SnHg2Zn3S6 (C2)

SnHg2Zn3S6 was built from SnHg2Zn3Te6 (C2; itself made from HgTe by substitution) by replacing Te by S.

How was it computed?
Structure relaxed by PBEsol in the program VASP.

Computing times, on virtual CPUs of a shared Intel Xeon server
Method | k-points | One run
PBEsol (VASP) | 5×5×5 | not given
r2SCAN (GPAW) | 5×5×5 | 7.6 min on 8 CPUs
TM (VASP) | 5×5×5 | not given
HSE06 (VASP) | 6×6×6 | not given
One run is the wall time to compute the 12-atom cell from scratch, at fixed geometry with those k-points, plus any analysis of its bands, orbitals and charges, which differs between methods. HSE06 (VASP) takes its exact exchange from every second k-point along each axis.

A machine-learned potential finds that this structure, once disturbed, distorts and gains at least 128 meV per atom. The formation energy's elemental references include the S8 molecule. The density of states is a broadened average over interpolated bands, and can be 20% or more from the value at the Fermi level itself.

Where are the atoms?
{"space_group": "C2 (No. 5)", "abc_angstrom": [6.487, 11.221, 6.468], "angles": [90, 109.39, 90], "sites": [["Zn", "2b", 0, 0.5048, 0.5], ["Zn", "2a", 0, 0.6679, 0], ["Zn", "2b", 0, 0.1646, 0.5], ["Sn", "2b", 0, 0.8333, 0.5], ["S", "4c", 0.257, 0.0146, 0.7259], ["S", "4c", 0.2349, 0.3249, 0.7373], ["S", "4c", 0.2706, 0.1597, 0.2468], ["Hg", "2a", 0, 0.9954, 0], ["Hg", "2a", 0, 0.3357, 0]]}

What does the calculation predict?
Method | Formation energy (eV/atom) | Volume per atom (Å³) | Density of states within 0.4 eV of E_F (states/eV per atom)
PBEsol | −0.366 | 18.50 | 0.14

It has no band gap in PBEsol. It has none in HSE06 either. The machine-learned potential SevenNet-0 has no result, as it relaxes the crystal to another structure.